Relaxed structures: BiFeO3

Biaxial strain was applied to BiFeO3 in the (0001) plane. Positive strain is tensile. The atoms and the rest of the lattice relaxed, so that the only stress is the imposed one.

BiFeO3 (R3c), -1.5% biaxial strain in the (0001) plane, spin-polarized, not the ground state, relaxed in PBE (VASP):
{"group": "R3c", "cell": {"a": 5.487, "c": 13.996}, "sites": [["Bi", "6a", 0, 0, 0.0042], ["Fe", "6a", 0, 0, 0.2851], ["O", "18b", 0.0117, 0.4416, 0.0446]]}

BiFeO3 (R3c), -3% biaxial strain in the (0001) plane, spin-polarized, not the ground state, relaxed in PBE (VASP):
{"group": "R3c", "cell": {"a": 5.403, "c": 14.105}, "sites": [["Bi", "6a", 0, 0, 0.4955], ["Fe", "6a", 0, 0, 0.2139], ["O", "18b", 0.1129, 0.3436, 0.2892]]}

BiFeO3 (R3c), -4.5% biaxial strain in the (0001) plane, spin-polarized, not the ground state, relaxed in PBE (VASP):
{"group": "R3c", "cell": {"a": 5.319, "c": 14.302}, "sites": [["Bi", "6a", 0, 0, 0.0041], ["Fe", "6a", 0, 0, 0.2869], ["O", "18b", 0.009, 0.4493, 0.044]]}

BiFeO3 (R3c), -4.5% biaxial strain in the (0001) plane, other dimensions held, spin-polarized, not the ground state, relaxed in PBE (VASP):
{"group": "R3c", "cell": {"a": 5.319, "c": 13.873}, "sites": [["Bi", "6a", 0, 0, 0.0086], ["Fe", "6a", 0, 0, 0.286], ["O", "18b", 0.0093, 0.4482, 0.0428]]}
